Relaxed structures: GeO2

Shear strain was applied to GeO2 between [1-100] and [11-20]. The strain is the decrease of the right angle between them, in hundredths of a radian. Only the atoms relaxed in the strained cells.

GeO2 (P3121), relaxed in TM (VASP):
{"group": "P3_121", "cell": {"a": 4.89, "c": 5.708}, "sites": [["Ge", "3a", 0, 0.4512, "2/3"], ["O", "6c", 0.0766, 0.689, 0.4161]]}

GeO2 (P3121), +2.25% shear strain between [1-100] and [11-20], relaxed in r2SCAN (our DFT code):
9
Lattice="4.3478 2.5426 0 -4.2917 2.4454 0 0 0 5.675" pbc="T T T"
O -1.296 3.757 0.489
O 0.423 1.787 1.404
Ge 1.969 1.154 1.897
O -2.565 1.95 2.401
O 2.654 1.991 3.271
Ge 2.419 3.639 3.789
O -0.382 1.702 4.316
O 1.324 3.778 5.144
Ge 0.027 2.738 5.664

GeO2 (P3121), +2.25% shear strain between [1-100] and [11-20], relaxed in PBEsol (our DFT code):
9
Lattice="4.3495 2.5436 0 -4.2934 2.4464 0 0 0 5.692" pbc="T T T"
O -1.305 3.771 0.478
O 0.408 1.788 1.42
Ge 1.97 1.154 1.903
O -2.574 1.938 2.396
O 2.663 1.979 3.294
Ge 2.42 3.641 3.8
O -0.366 1.701 4.316
O 1.33 3.794 5.172
Ge 0.027 2.738 5.681

GeO2 (P3121), +4.5% shear strain between [1-100] and [11-20], relaxed in r2SCAN (our DFT code):
9
Lattice="4.3759 2.5912 0 -4.2637 2.3968 0 0 0 5.675" pbc="T T T"
O -1.283 3.743 0.469
O 0.445 1.831 1.425
Ge 1.99 1.183 1.902
O -2.522 1.931 2.402
O 2.701 2.013 3.267
Ge 2.467 3.659 3.794
O -0.363 1.662 4.339
O 1.338 3.785 5.123
Ge 0.053 2.736 5.654

GeO2 (P3121), +4.5% shear strain between [1-100] and [11-20], relaxed in PBEsol (our DFT code):
9
Lattice="4.3776 2.5922 0 -4.2653 2.3978 0 0 0 5.692" pbc="T T T"
O -1.292 3.756 0.458
O 0.431 1.833 1.441
Ge 1.991 1.183 1.908
O -2.532 1.919 2.397
O 2.709 2 3.29
Ge 2.467 3.661 3.806
O -0.346 1.66 4.339
O 1.344 3.803 5.151
Ge 0.054 2.737 5.67

GeO2 (P3121), +6.75% shear strain between [1-100] and [11-20], relaxed in r2SCAN (our DFT code):
9
Lattice="4.4039 2.6398 0 -4.2356 2.3482 0 0 0 5.675" pbc="T T T"
O -1.27 3.728 0.449
O 0.467 1.874 1.444
Ge 2.011 1.212 1.907
O -2.481 1.913 2.405
O 2.748 2.036 3.263
Ge 2.514 3.68 3.8
O -0.345 1.624 4.361
O 1.353 3.791 5.103
Ge 0.08 2.734 5.644

GeO2 (P3121), +6.75% shear strain between [1-100] and [11-20], relaxed in PBEsol (our DFT code):
9
Lattice="4.4057 2.6409 0 -4.2373 2.3492 0 0 0 5.692" pbc="T T T"
O -1.279 3.741 0.439
O 0.455 1.877 1.46
Ge 2.013 1.212 1.913
O -2.491 1.9 2.398
O 2.755 2.023 3.287
Ge 2.514 3.682 3.811
O -0.328 1.621 4.361
O 1.359 3.811 5.131
Ge 0.081 2.735 5.66
